Crystal record: SrAuCuGe2 (I-4m2)

The starting structure is a calculated one from the Alexandria database (agm005016185).

How was it computed?
r2SCAN: meta-GGA DFT (our DFT code), gave the structure
HSE06: hybrid DFT (our DFT code), relaxed for itself

Computing times, on virtual CPUs of a shared AMD EPYC server
Method | k-points | One run
r2SCAN (our DFT code) | 9×9×9 | 77 s on 1 CPU
revTPSS (VASP) | 9×9×9 | not given
rMS-RPBEl (VASP) | 9×9×9 | not given
HSE06 (our DFT code) | 7×7×7 | 59 s on 4 CPUs
One run is the wall time to compute the 5-atom cell from scratch, at fixed geometry with those k-points, plus any analysis of its bands, orbitals and charges, which differs between methods.

The plasma energy is the unscreened one, from the bands' slopes on the Fermi surface, which was sampled on a fine grid of its own, and not on the k-mesh. It is not the plasmon's energy, which is shifted by transitions between bands. Among metals that have been measured, Drude fits to optical data mostly come within 10% of such values for simple and noble metals. They are up to about 40% lower for transition metals and their compounds, and lower still for strongly correlated ones. The mean over directions is a root mean square. Spin-orbit coupling can matter with Au: in tests on metals with 5d elements, it lowered the plasma energy by 5% typically and 17% at most. The resistivity is only the part that phonons cause in a perfect, ordered crystal, by the Boltzmann equation with harmonic phonons and no thermal expansion. In tests, half of 74 compounds measured 1.1 to 2 times r2SCAN's value, or 1.2 to 2.1 times PBEsol's, in part from their defects. A quarter measured more, carbides often several times as much, and a few about a third less than was computed. Spin-orbit coupling is left out, and can matter with Au: in tests with Ta, W, Re, Ir and Pt, leaving it out put the resistivity 4 to 36% low. The mean over directions is the inverse of the mean conductivity, and is near a polycrystal's value. HSE06 tends to make a metal's bands too wide and its moments too large, so a GGA is often nearer to measurement.

Where are the atoms?
The crystal is tetragonal (I-4m2). Its primitive cell in JSON:
{"lattice_angstrom": [[0.0, -4.3758, 0.0], [-4.3758, 0.0, 0.0], [2.1879, -2.1879, -5.2131]], "species": ["Cu", "Ge", "Ge", "Sr", "Au"], "fractional": [[0.25, 0.25, 0.5], [0.3782, 0.6218, 0.2435], [0.6218, 0.3782, 0.7565], [0.0, 0.0, 0.0], [0.75, 0.75, 0.5]]}

What does the calculation predict?
Property | r2SCAN | HSE06
Formation energy (eV/atom) | −0.453 | −0.430
Volume per atom (Å³) | 19.96 | 20.13
Resistivity from phonons at 300 K (mean over directions), in μΩ cm | 17.3 | n/a
Drude plasma energy (mean over directions), in eV | 5.69 | n/a

It has no band gap in r2SCAN. It has none in HSE06 either.

What is known of its stability?
At 0 K, r2SCAN finds no imaginary vibration in a supercell of 135 atoms.